Relaxed structures: Si3N4

One point defect at a time was put into Si3N4: N vacancy; Si vacancy; H interstitial. The perfect cell has 28 atoms. Its lattice was held, and the atoms relaxed.

A neutral H interstitial in Si3N4 (I-43d), 28-atom cell, relaxed in PBEsol (GPAW):
{"group": "R3", "cell": {"a": 9.155, "c": 11.213}, "sites": [["H", "3a", 0, 0, 0.4286], ["N", "3a", 0, 0, 0.0353], ["N", "3a", 0, 0, 0.2888], ["N", "3a", 0, 0, 0.5262], ["N", "3a", 0, 0, 0.778], ["N", "9b", 0.146, 0.3523, 0.3278], ["N", "9b", 0.1468, 0.3524, 0.8265], ["N", "9b", 0.1469, 0.7934, 0.0771], ["N", "9b", 0.1479, 0.7933, 0.5777], ["Si", "9b", 0.159, 0.7096, 0.2139], ["Si", "9b", 0.1643, 0.4544, 0.9605], ["Si", "9b", 0.167, 0.4588, 0.4619], ["Si", "9b", 0.1671, 0.708, 0.7125]]}
